Relaxed structures: Fe5Co4Ni

The amount of Cu in Fe5Co4Ni was varied, by putting it in place of one Fe atom (next to 8 Co) in cells of 20 and 10 atoms. In each cell the atoms and the lattice relaxed.

Cu substituting for Fe (next to 8 Co) in Fe5Co4Ni (P4/mmm), 10% Cu, spin-polarized, relaxed in PBEsol (VASP):
{"group": "I4/mmm", "cell": {"a": 3.976, "c": 27.694}, "sites": [["Co", "8g", 0, 0.5, 0.0515], ["Co", "8g", 0, 0.5, 0.1504], ["Cu", "2a", 0, 0, 0], ["Fe", "2b", 0, 0, 0.5], ["Fe", "4e", 0, 0, 0.0984], ["Fe", "4e", 0, 0, 0.1992], ["Fe", "4e", 0, 0, 0.3005], ["Fe", "4e", 0, 0, 0.4001], ["Ni", "4d", 0, 0.5, 0.25]]}

Cu substituting for Fe (next to 8 Co) in Fe5Co4Ni (P4/mmm), 20% Cu, spin-polarized, relaxed in PBEsol (VASP) (doubtful):
10
Lattice="2.8312 0 0 0 2.8312 0 0 0 13.6464" pbc="T T T"
Ni 1.416 1.416 0
Fe 0 0 1.388
Co 1.416 1.416 2.718
Fe 0 0 4.145
Co 1.416 1.416 5.408
Cu 0 0 6.823
Co 1.416 1.416 8.238
Fe 0 0 9.501
Co 1.416 1.416 10.928
Fe 0 0 12.259
